Computed properties of InBiSb2O6 (Pc)

InBiSb2O6 was derived from Bi2O3 (Pccn) by replacing 50% of the Bi by Sb in an ordered pattern, then replacing 50% of the Bi by In in an ordered pattern.

Structure relaxed by r2SCAN in our DFT code. Also run on that structure: the hybrid HSE06 (VASP). Relaxed separately: PBEsol (our DFT code).

Computing times, on virtual CPUs of a shared AMD EPYC server
Method | k-points | One run
r2SCAN (our DFT code) | 5×2×4 | 2 min on 1 CPU
PBEsol (our DFT code) | 5×2×4 | 62 s on 1 CPU
r2SCAN+D4 (our DFT code) | 5×2×4 | 72 s on 1 CPU
MGGAC (VASP) | 5×2×4 | not given
CAM-B3LYP (our DFT code) | 3×1×2 | 2.1 min on 1 CPU
HSE06 (VASP) | 3×1×2 | not given
One run is the wall time to compute the 20-atom cell from scratch, at fixed geometry with those k-points, plus any analysis of its bands, orbitals and charges, which differs between methods.

An atom moved by 0.8 Å as the cell relaxed, so its bonds may not be those that it was built with. The cell's proportions changed by 30% as it relaxed. Spin-orbit coupling is left out of the properties listed below, though the crystal holds Bi and Sb.

The crystal is monoclinic, Pc (No. 7), with a = 5.488 Å, b = 5.692 Å, c = 12.148 Å, β = 107.0°. Its sites are O 2a (0.983, 0.489, 0.2801), 2a (0.845, 0.034, 0.7270), 2a (0.872, 0.132, 0.0334), 2a (0.178, 0.133, 0.4586), 2a (0.338, 0.631, 0.4589), 2a (0.762, 0.624, 0.0376); Sb 2a (0.038, 0.166, 0.6173), 2a (0.322, 0.344, 0.3685); In 2a (0.993, 0.190, 0.8863); Bi 2a (0.668, 0.326, 0.1323).

At 0 K, r2SCAN finds no imaginary vibration at the zone centre.

Property | Method and value
Band gap (eV) | r2SCAN gives 2.86, HSE06 gives 3.48, PBEsol gives 2.38
Formation energy (eV/atom) | r2SCAN gives −1.407, PBEsol gives −1.315
Volume per atom (Å³) | r2SCAN gives 18.14, PBEsol gives 18.00
Mean static permittivity | r2SCAN gives 15.3, PBEsol gives 16.4

In r2SCAN the valence edge is mainly O p. CAM-B3LYP typically makes a semiconductor's gap 2.5 eV too wide. The hybrid CAM-B3LYP in our DFT code disagrees on the band gap, giving 6.35 eV.